Relaxed structures: GeS

Sheets with different numbers of (100) layers were taken from layered GeS, stacked as in the bulk. Each sheet stands free in vacuum, and its atoms and in-plane lattice relaxed.

A sheet of GeS (Pnma), 1 layer, relaxed in r2SCAN+rVV10 (VASP):
4
Lattice="4.5807 0 0 0 3.5382 0 0 0 15.6802" pbc="T T F"
Ge 0.629 0.885 6.536
S 2.236 2.654 6.838
S 4.526 0.885 8.842
Ge 2.919 2.654 9.144

A sheet of GeS (Pnma), 2 layers, relaxed in r2SCAN+rVV10 (VASP):
8
Lattice="4.4814 0 0 0 3.5743 0 0 0 20.9768" pbc="T T F"
Ge 0.577 0.894 6.546
S 2.177 2.681 6.827
S 4.426 0.894 8.877
Ge 2.819 2.681 9.167
Ge 1.662 0.894 11.81
S 0.055 2.681 12.1
S 2.304 0.894 14.149
Ge 3.905 2.681 14.43

A sheet of GeS (Pnma), 2 layers, relaxed in LDA (CP2K):
8
Lattice="4.1273 0 0 0 3.6294 0 0 0 20.9768" pbc="T T F"
Ge 0.452 0.907 6.684
S 2.059 2.722 6.91
S 0.004 0.907 9.023
Ge 2.536 2.722 9.276
Ge 1.591 0.907 11.701
S 4.124 2.722 11.954
S 2.068 0.907 14.067
Ge 3.675 2.722 14.292

A sheet of GeS (Pnma), 4 layers, relaxed in r2SCAN+rVV10 (VASP):
16
Lattice="4.4409 0 0 0 3.5898 0 0 0 31.57" pbc="T T F"
Ge 0.57 0.897 6.552
S 2.168 2.692 6.833
S 4.398 0.897 8.886
Ge 2.794 2.692 9.177
Ge 1.648 0.897 11.811
S 0.053 2.692 12.107
S 2.272 0.897 14.17
Ge 3.868 2.692 14.465
Ge 0.573 0.897 17.105
S 2.169 2.692 17.4
S 4.388 0.897 19.463
Ge 2.793 2.692 19.759
Ge 1.647 0.897 22.393
S 0.043 2.692 22.684
S 2.273 0.897 24.737
Ge 3.871 2.692 25.018

A sheet of GeS (Pnma), 4 layers, relaxed in LDA (CP2K):
16
Lattice="4.1341 0 0 0 3.6262 0 0 0 31.57" pbc="T T F"
Ge 0.458 0.907 6.918
S 2.064 2.72 7.144
S 0.006 0.907 9.259
Ge 2.543 2.72 9.514
Ge 1.547 0.907 11.914
S 4.111 2.72 12.215
S 2.044 0.907 14.298
Ge 3.617 2.72 14.599
Ge 0.517 0.907 16.971
S 2.09 2.72 17.272
S 0.023 0.907 19.355
Ge 2.587 2.72 19.656
Ge 1.591 0.907 22.056
S 4.128 2.72 22.311
S 2.07 0.907 24.426
Ge 3.676 2.72 24.652
